Relaxed structures: PbTe

Hydrostatic pressure was applied to PbTe. The atoms and the lattice relaxed at each pressure.

PbTe (Pm-3m), unstable to distortion according to a learned potential, relaxed in r2SCAN (our DFT code):
{"group": "Pm-3m", "cell": {"a": 3.988}, "sites": [["Pb", "1a", 0, 0, 0], ["Te", "1b", 0.5, 0.5, 0.5]]}

PbTe (Pm-3m), unstable to distortion according to a learned potential, relaxed in BEEF-vdW (VASP):
{"group": "Pm-3m", "cell": {"a": 4.043}, "sites": [["Pb", "1a", 0, 0, 0], ["Te", "1b", 0.5, 0.5, 0.5]]}

PbTe (Pm-3m), unstable to distortion according to a learned potential, relaxed in LDA (GPAW):
{"group": "Pm-3m", "cell": {"a": 3.861}, "sites": [["Pb", "1a", 0, 0, 0], ["Te", "1b", 0.5, 0.5, 0.5]]}

PbTe (Pm-3m), unstable to distortion according to a learned potential, relaxed in r2SCAN+SOC (VASP):
{"group": "Pm-3m", "cell": {"a": 3.98}, "sites": [["Pb", "1a", 0, 0, 0], ["Te", "1b", 0.5, 0.5, 0.5]]}

PbTe (Pm-3m), unstable to distortion according to a learned potential, relaxed in HSE06 (our DFT code):
{"group": "Pm-3m", "cell": {"a": 3.969}, "sites": [["Pb", "1a", 0, 0, 0], ["Te", "1b", 0.5, 0.5, 0.5]]}

PbTe (Pm-3m), at 1.5 GPa, relaxed in r2SCAN (our DFT code):
{"group": "Pm-3m", "cell": {"a": 3.943}, "sites": [["Pb", "1a", 0, 0, 0], ["Te", "1b", 0.5, 0.5, 0.5]]}

PbTe (Pm-3m), at 1.5 GPa, relaxed in PBEsol (our DFT code):
{"group": "Pm-3m", "cell": {"a": 3.869}, "sites": [["Pb", "1a", 0, 0, 0], ["Te", "1b", 0.5, 0.5, 0.5]]}

PbTe (Pm-3m), at 1.5 GPa, relaxed in BEEF-vdW (VASP):
{"group": "Pm-3m", "cell": {"a": 3.992}, "sites": [["Pb", "1a", 0, 0, 0], ["Te", "1b", 0.5, 0.5, 0.5]]}

PbTe (Pm-3m), at 1.5 GPa, relaxed in LDA (GPAW):
{"group": "Pm-3m", "cell": {"a": 3.827}, "sites": [["Pb", "1a", 0, 0, 0], ["Te", "1b", 0.5, 0.5, 0.5]]}

PbTe (Pm-3m), at 1.5 GPa, relaxed in r2SCAN+SOC (VASP):
{"group": "Pm-3m", "cell": {"a": 3.936}, "sites": [["Pb", "1a", 0, 0, 0], ["Te", "1b", 0.5, 0.5, 0.5]]}

PbTe (Pm-3m), at 1.5 GPa, relaxed in HSE06 (our DFT code):
{"group": "Pm-3m", "cell": {"a": 3.928}, "sites": [["Pb", "1a", 0, 0, 0], ["Te", "1b", 0.5, 0.5, 0.5]]}

PbTe (Pm-3m), at 3 GPa, relaxed in r2SCAN (our DFT code):
{"group": "Pm-3m", "cell": {"a": 3.906}, "sites": [["Pb", "1a", 0, 0, 0], ["Te", "1b", 0.5, 0.5, 0.5]]}

PbTe (Pm-3m), at 3 GPa, relaxed in PBEsol (our DFT code):
{"group": "Pm-3m", "cell": {"a": 3.836}, "sites": [["Pb", "1a", 0, 0, 0], ["Te", "1b", 0.5, 0.5, 0.5]]}

PbTe (Pm-3m), at 3 GPa, relaxed in BEEF-vdW (VASP):
{"group": "Pm-3m", "cell": {"a": 3.95}, "sites": [["Pb", "1a", 0, 0, 0], ["Te", "1b", 0.5, 0.5, 0.5]]}

PbTe (Pm-3m), at 3 GPa, relaxed in LDA (GPAW):
{"group": "Pm-3m", "cell": {"a": 3.796}, "sites": [["Pb", "1a", 0, 0, 0], ["Te", "1b", 0.5, 0.5, 0.5]]}

PbTe (Pm-3m), at 3 GPa, relaxed in r2SCAN+SOC (VASP):
{"group": "Pm-3m", "cell": {"a": 3.897}, "sites": [["Pb", "1a", 0, 0, 0], ["Te", "1b", 0.5, 0.5, 0.5]]}

PbTe (Pm-3m), at 3 GPa, relaxed in HSE06 (our DFT code):
{"group": "Pm-3m", "cell": {"a": 3.891}, "sites": [["Pb", "1a", 0, 0, 0], ["Te", "1b", 0.5, 0.5, 0.5]]}

PbTe (Pm-3m), at 4.5 GPa, relaxed in r2SCAN (our DFT code):
{"group": "Pm-3m", "cell": {"a": 3.873}, "sites": [["Pb", "1a", 0, 0, 0], ["Te", "1b", 0.5, 0.5, 0.5]]}

PbTe (Pm-3m), at 4.5 GPa, relaxed in PBEsol (our DFT code):
{"group": "Pm-3m", "cell": {"a": 3.807}, "sites": [["Pb", "1a", 0, 0, 0], ["Te", "1b", 0.5, 0.5, 0.5]]}

PbTe (Pm-3m), at 4.5 GPa, relaxed in BEEF-vdW (VASP):
{"group": "Pm-3m", "cell": {"a": 3.911}, "sites": [["Pb", "1a", 0, 0, 0], ["Te", "1b", 0.5, 0.5, 0.5]]}

PbTe (Pm-3m), at 4.5 GPa, relaxed in LDA (GPAW):
{"group": "Pm-3m", "cell": {"a": 3.768}, "sites": [["Pb", "1a", 0, 0, 0], ["Te", "1b", 0.5, 0.5, 0.5]]}

PbTe (Pm-3m), at 4.5 GPa, relaxed in r2SCAN+SOC (VASP):
{"group": "Pm-3m", "cell": {"a": 3.864}, "sites": [["Pb", "1a", 0, 0, 0], ["Te", "1b", 0.5, 0.5, 0.5]]}

PbTe (Pm-3m), at 4.5 GPa, relaxed in HSE06 (our DFT code):
{"group": "Pm-3m", "cell": {"a": 3.856}, "sites": [["Pb", "1a", 0, 0, 0], ["Te", "1b", 0.5, 0.5, 0.5]]}
